Computed properties of CsLiOsO4 (I-4)

CsLiOsO4 was modelled from CsRbOsO4 (I-4) by replacing Rb by Li.

Method
PBEsol: plane-wave DFT (VASP), gave the structure
HSE06: hybrid DFT (VASP), relaxed for itself
MACE-MPA-0: machine-learned potential, relaxed for itself

Computing times, on virtual CPUs of a shared Intel Xeon server
Method | k-points | One run
PBEsol (VASP) | 5×5×5 | 59 s on 1 CPU
r2SCAN (VASP) | 5×5×5 | 3.2 min on 1 CPU
HSE06 (VASP) | 3×3×3 | 1.9 min on 16 CPUs
SOGGA11-X (VASP) | 3×3×3 | 2.1 min on 16 CPUs
RPA@r2SCAN (VASP) | n/a | 98 min on 16 CPUs
MACE-MPA-0 | n/a | under 1 s on 1 CPU
One run is the wall time to compute the 7-atom cell from scratch, at fixed geometry with those k-points, plus any analysis of its bands, orbitals and charges, which differs between methods. Semilocal runs correct the energies, forces and stresses of HSE06 (VASP) and SOGGA11-X (VASP) for a coarse k-mesh, and a single run's time leaves them out. The RPA's time for a cell covers about twenty starts of its program, on the primitive cell and several k-meshes, which count as one run.

Spin-orbit coupling is left out of the properties listed below, though the crystal holds Os. The HSE06 k-mesh is coarse, which can put its gap about 0.05 eV off.

Structure
The crystal is tetragonal (I-4). Its primitive cell in POSCAR format:
CsLiOsO4
1.0
3.0793 3.0793 3.8804
-3.0793 -3.0793 3.8804
3.0793 -3.0793 -3.8804
O Li Cs Os
4 1 1 1
Direct
0.5882 0.4285 0.6796
0.0914 0.4118 0.8403
0.7488 0.9086 0.3204
0.5715 0.2512 0.1597
0.5 0.5 0
0 0 0
0.75 0.25 0.5

Properties
Property | Method and value
Band gap (eV) | PBEsol gives 0.86, HSE06 gives 2.16
Formation energy (eV/atom) | PBEsol gives −1.372, HSE06 gives −1.293, MACE-MPA-0 gives −1.526
Volume per atom (Å³) | PBEsol gives 21.02, HSE06 gives 21.77, MACE-MPA-0 gives 21.38
Bulk modulus (GPa) | PBEsol gives 17, MACE-MPA-0 gives 24
Harmonic-mean hole mass (m_e) | HSE06 gives 6.86

In PBEsol the gap is indirect; the valence edge is mainly Os d and O p; the conduction edge is mainly Os d and O p. In Quantum ESPRESSO, PBEsol gives a band gap of 0.97 eV. SOGGA11-X typically makes a semiconductor's gap 1.6 eV too wide. The hybrid SOGGA11-X in the program VASP disagrees on the band gap, giving 4.10 eV. Local-orbital BLYP in the program SIESTA disagrees on the volume per atom, giving 23.35 Å³.

Stability
At 0 K, PBEsol finds no imaginary vibration at the zone centre. The RPA's numerical error is about 5 meV per atom in a crystal with a clear gap and 15 in one without, or at times three times that, so it doesn't resolve smaller differences. In RPA@r2SCAN (VASP), at the PBEsol geometry and so with some strain energy, this crystal's formation energy from the elements is −1.426 eV/atom.